Relaxed structures: Sc2O2ClBr

Sheets with different numbers of (001) layers were taken from layered Sc2O2ClBr, stacked as in the bulk. Indices refer to the conventional cell of the ordered crystal (Pmm2). Each sheet stands free in vacuum, and its atoms and in-plane lattice relaxed.

Sc2O2ClBr (Pmm2), relaxed in rVV10 (our DFT code):
{"group": "Pmm2", "cell": {"a": 3.538, "b": 3.975, "c": 8.355}, "sites": [["Br", "1b", 0, 0.5, 0.4642], ["Cl", "1c", 0.5, 0, 0.782], ["O", "1b", 0, 0.5, 0.0761], ["O", "1c", 0.5, 0, 0.1485], ["Sc", "1a", 0, 0, 0.9992], ["Sc", "1d", 0.5, 0.5, 0.2251]]}

Sc2O2ClBr (Pmm2), relaxed in r2SCAN+D3(BJ)-ATM (our DFT code):
{"group": "Pmm2", "cell": {"a": 3.505, "b": 3.941, "c": 8.447}, "sites": [["Br", "1b", 0, 0.5, 0.4568], ["Cl", "1c", 0.5, 0, 0.7886], ["O", "1b", 0, 0.5, 0.0777], ["O", "1c", 0.5, 0, 0.1472], ["Sc", "1a", 0, 0, 0.002], ["Sc", "1d", 0.5, 0.5, 0.2227]]}

A sheet of Sc2O2ClBr (Pmm2), 1 layer, relaxed in HSE06+D3 (VASP):
6
Lattice="3.9488 0 0 0 3.5027 0 0 0 18.6997" pbc="T T F"
Br 1.974 0 6.518
Sc 1.974 1.751 8.506
O 0 1.751 9.148
O 1.974 0 9.728
Sc 0 0 10.377
Cl 0 1.751 12.184

A sheet of Sc2O2ClBr (Pmm2), 1 layer, relaxed in rVV10 (our DFT code):
6
Lattice="3.9722 0 0 0 3.5344 0 0 0 18.6997" pbc="T T F"
Br 1.986 0 6.493
Sc 1.986 1.767 8.497
O 0 1.767 9.138
O 1.986 0 9.74
Sc 0 0 10.389
Cl 0 1.767 12.204

A sheet of Sc2O2ClBr (Pmm2), 1 layer, relaxed in r2SCAN+D3(BJ) (our DFT code):
6
Lattice="3.9382 0 0 0 3.5021 0 0 0 18.6997" pbc="T T F"
Br 1.969 0 6.524
Sc 1.969 1.751 8.507
O 0 1.751 9.146
O 1.969 0 9.73
Sc 0 0 10.375
Cl 0 1.751 12.179

A sheet of Sc2O2ClBr (Pmm2), 1 layer, relaxed in r2SCAN+D3(BJ)-ATM (our DFT code):
6
Lattice="3.94 0 0 0 3.5034 0 0 0 18.6997" pbc="T T F"
Br 1.97 0 6.525
Sc 1.97 1.752 8.508
O 0 1.752 9.145
O 1.97 0 9.73
Sc 0 0 10.374
Cl 0 1.752 12.178

A sheet of Sc2O2ClBr (Pmm2), 2 layers, relaxed in HSE06+D3 (VASP):
12
Lattice="3.9486 0 0 0 3.5027 0 0 0 27.0557" pbc="T T F"
Br 1.974 0 6.352
Sc 1.974 1.751 8.339
O 0 1.751 8.98
O 1.974 0 9.562
Sc 0 0 10.209
Cl 0 1.751 12.013
Br 1.974 0 15.045
Sc 1.974 1.751 17.029
O 0 1.751 17.67
O 1.974 0 18.252
Sc 0 0 18.899
Cl 0 1.751 20.706

A sheet of Sc2O2ClBr (Pmm2), 2 layers, relaxed in rVV10 (our DFT code):
12
Lattice="3.973 0 0 0 3.536 0 0 0 27.0557" pbc="T T F"
Br 1.987 0 6.484
Sc 1.987 1.768 8.488
O 0 1.768 9.127
O 1.987 0 9.731
Sc 0 0 10.378
Cl 0 1.768 12.19
Br 1.987 0 14.863
Sc 1.987 1.768 16.864
O 0 1.768 17.504
O 1.987 0 18.107
Sc 0 0 18.755
Cl 0 1.768 20.569

A sheet of Sc2O2ClBr (Pmm2), 2 layers, relaxed in r2SCAN+D3(BJ) (our DFT code):
12
Lattice="3.9383 0 0 0 3.5026 0 0 0 27.0557" pbc="T T F"
Br 1.969 0 6.508
Sc 1.969 1.751 8.49
O 0 1.751 9.127
O 1.969 0 9.713
Sc 0 0 10.356
Cl 0 1.751 12.155
Br 1.969 0 14.903
Sc 1.969 1.751 16.882
O 0 1.751 17.519
O 1.969 0 18.105
Sc 0 0 18.748
Cl 0 1.751 20.552

A sheet of Sc2O2ClBr (Pmm2), 2 layers, relaxed in r2SCAN+D3(BJ)-ATM (our DFT code):
12
Lattice="3.9403 0 0 0 3.5042 0 0 0 27.0557" pbc="T T F"
Br 1.97 0 6.477
Sc 1.97 1.752 8.46
O 0 1.752 9.096
O 1.97 0 9.682
Sc 0 0 10.325
Cl 0 1.752 12.125
Br 1.97 0 14.933
Sc 1.97 1.752 16.914
O 0 1.752 17.55
O 1.97 0 18.136
Sc 0 0 18.779
Cl 0 1.752 20.582

A sheet of Sc2O2ClBr (Pmm2), 3 layers, relaxed in HSE06+D3 (VASP):
18
Lattice="3.9488 0 0 0 3.5034 0 0 0 35.4118" pbc="T T F"
Br 1.974 0 6.196
Sc 1.974 1.752 8.183
O 0 1.752 8.823
O 1.974 0 9.406
Sc 0 0 10.052
Cl 0 1.752 11.855
Br 1.974 0 14.882
Sc 1.974 1.752 16.865
O 0 1.752 17.505
O 1.974 0 18.088
Sc 0 0 18.734
Cl 0 1.752 20.537
Br 1.974 0 23.557
Sc 1.974 1.752 25.54
O 0 1.752 26.181
O 1.974 0 26.763
Sc 0 0 27.41
Cl 0 1.752 29.217

A sheet of Sc2O2ClBr (Pmm2), 3 layers, relaxed in rVV10 (our DFT code):
18
Lattice="3.9735 0 0 0 3.5367 0 0 0 35.4118" pbc="T T F"
Br 1.987 0 6.485
Sc 1.987 1.768 8.488
O 0 1.768 9.127
O 1.987 0 9.731
Sc 0 0 10.377
Cl 0 1.768 12.19
Br 1.987 0 14.854
Sc 1.987 1.768 16.854
O 0 1.768 17.492
O 1.987 0 18.097
Sc 0 0 18.743
Cl 0 1.768 20.555
Br 1.987 0 23.22
Sc 1.987 1.768 25.221
O 0 1.768 25.86
O 1.987 0 26.463
Sc 0 0 27.111
Cl 0 1.768 28.925

A sheet of Sc2O2ClBr (Pmm2), 3 layers, relaxed in r2SCAN+D3(BJ) (our DFT code):
18
Lattice="3.9387 0 0 0 3.5029 0 0 0 35.4118" pbc="T T F"
Br 1.969 0 6.506
Sc 1.969 1.751 8.489
O 0 1.751 9.125
O 1.969 0 9.712
Sc 0 0 10.354
Cl 0 1.751 12.153
Br 1.969 0 14.887
Sc 1.969 1.751 16.865
O 0 1.751 17.499
O 1.969 0 18.088
Sc 0 0 18.728
Cl 0 1.751 20.527
Br 1.969 0 23.262
Sc 1.969 1.751 25.241
O 0 1.751 25.877
O 1.969 0 26.463
Sc 0 0 27.106
Cl 0 1.751 28.91

A sheet of Sc2O2ClBr (Pmm2), 3 layers, relaxed in r2SCAN+D3(BJ)-ATM (our DFT code):
18
Lattice="3.9404 0 0 0 3.5044 0 0 0 35.4118" pbc="T T F"
Br 1.97 0 6.43
Sc 1.97 1.752 8.413
O 0 1.752 9.049
O 1.97 0 9.635
Sc 0 0 10.278
Cl 0 1.752 12.078
Br 1.97 0 14.885
Sc 1.97 1.752 16.865
O 0 1.752 17.501
O 1.97 0 18.088
Sc 0 0 18.73
Cl 0 1.752 20.53
Br 1.97 0 23.336
Sc 1.97 1.752 25.317
O 0 1.752 25.953
O 1.97 0 26.539
Sc 0 0 27.182
Cl 0 1.752 28.985
